Computed properties of Al2Ga3BP6 (Pmm2)

Al2Ga3BP6 was derived from In2Ga3BAs6 (Pmm2; itself made from InAs by substitution) by replacing As by P, then replacing In by Al.

r2SCAN: meta-GGA DFT (our DFT code), gave the structure
HSE06: hybrid DFT (VASP), at the r2SCAN geometry
PBEsol: plane-wave DFT (our DFT code), relaxed for itself

Computing times, on virtual CPUs of a shared AMD EPYC server
Method | k-points | One run
r2SCAN (our DFT code) | 9×9×2 | 83 s on 1 CPU
PBEsol (our DFT code) | 9×9×2 | 65 s on 1 CPU
r2SCAN+D4 (VASP) | 9×9×2 | not given
HSE06 (VASP) | 8×8×2 | not given
DD-PBE0+SOC (our DFT code) | 5×5×1 | 3.3 min on 2 CPUs
One run is the wall time to compute the 12-atom cell from scratch, at fixed geometry with those k-points, plus any analysis of its bands, orbitals and charges, which differs between methods. HSE06 (VASP) takes its exact exchange from every second k-point along each axis. One run of DD-PBE0+SOC (our DFT code) leaves out the run for its permittivity.

The formation energy's elemental references include orthorhombic P.

The crystal is orthorhombic (Pmm2). Its primitive cell in extended XYZ format, in Å:
12
Lattice="3.7344 0 0 0 3.7346 0 0 0 16.1815" pbc="T T T"
B 1.867 0 6.748
Ga 0 1.867 4.282
Ga 0 1.867 9.215
Ga 1.867 0 12.006
P 0 0 0.056
P 1.867 1.867 2.883
P 0 0 5.693
P 1.867 1.867 7.803
P 0 0 10.608
P 1.867 1.867 13.41
Al 1.867 0 1.472
Al 0 1.867 14.821

Property | r2SCAN | HSE06 | PBEsol
Band gap (eV) | 1.03 | 1.57 | 0.63
Formation energy (eV/atom) | −0.467 | n/a | −0.351
Volume per atom (Å³) | 18.81 | n/a | 18.64
Bulk modulus (GPa) | n/a | n/a | 94

In r2SCAN the gap is nearly direct; the valence edge is mainly P p; the conduction edge is mainly B p. The tight-binding model GFN1-xTB disagrees on the volume per atom, giving 20.28 Å³. VdW-DF2 in the program VASP disagrees on the volume per atom, giving 20.21 Å³.

At 0 K, r2SCAN finds no imaginary vibration at the zone centre.